La2PdPtGa2N2 (P21/m)

La2PdPtGa2N2 was derived from LaPtGaN (P4/nmm) by making a 2 + 2 superlattice of Pt and Pd (100) planes (on the ordered crystal's own axes).

Method
VASP relaxed the cell in r2SCAN, with PBE PAW potentials (N, Ga_d, Pd, La, Pt), a 520 eV cutoff, Gaussian smearing of 0.1 eV. A copy was also relaxed with PBEsol (VASP) and the machine-learned potential PET-OMat-S.

Computing times, on virtual CPUs of a shared Intel Xeon server
Method | k-points | One run
r2SCAN (VASP) | 8×4×4 | not given
PBEsol (VASP) | 8×4×4 | not given
PET-OMat-S | n/a | under 1 s on 1 CPU
PBEsol+DMFT (w2dynamics) | 10×4×4 | 15 min on 16 CPUs
One run is the wall time to compute the 16-atom cell from scratch, at fixed geometry with those k-points, plus any analysis of its bands, orbitals and charges, which differs between methods. DMFT's k-points and times are for primitive cells, which can have fewer atoms, and one run covers its bands and all the iterations of its loop.

The density of states is a broadened average over interpolated bands, and can be 20% or more from the value at the Fermi level itself. The k-mesh alone can make changes of about 3% in the density of states, so its trend here is hardly resolved.

Properties
Property | Method and value
Formation energy (eV/atom) | r2SCAN gives −1.142, PBEsol gives −1.040, PET-OMat-S gives −1.001
Volume per atom (Å³) | r2SCAN gives 17.63, PBEsol gives 17.19, PET-OMat-S gives 17.92
Bulk modulus (GPa) | PET-OMat-S gives 113
Density of states within 0.4 eV of E_F (states/eV per atom) | r2SCAN gives 0.32, PBEsol gives 0.34

It has no band gap in r2SCAN. Dynamical mean-field theory (PBEsol+DMFT in w2dynamics; U = 5.2 eV and J = 0.7 eV on Pd d; a static U of 6 eV on N p; no 4f states) describes the paramagnet at 600 K. Such results depend on U and J, and some true Mott insulators stay metals. The paramagnet is a Fermi liquid. It has a mass enhancement of 1.0 and no large unscreened d moment.

Stability
At 0 K, PET-OMat-S finds no imaginary vibration in a supercell of 32 atoms.

Structure
The crystal is monoclinic (P21/m). Its primitive cell in fractional coordinates:
a, b, c = 3.958, 7.908, 9.011 Å; α, β, γ = 89.94°, 90°, 90°
N 0 0.7491 0.6172
N 0 0.2501 0.617
N 0.5 0.0009 0.3828
N 0.5 0.4999 0.383
Ga 0 0.7498 0.8332
Ga 0 0.2497 0.8331
Ga 0.5 0.0002 0.1668
Ga 0.5 0.5003 0.1669
La 0 0.7494 0.3576
La 0 0.2508 0.3564
La 0.5 0.0006 0.6424
La 0.5 0.4992 0.6436
Pd 0 0.9986 0.9998
Pd 0.5 0.7514 0.0002
Pt 0 0.501 0.0007
Pt 0.5 0.249 0.9993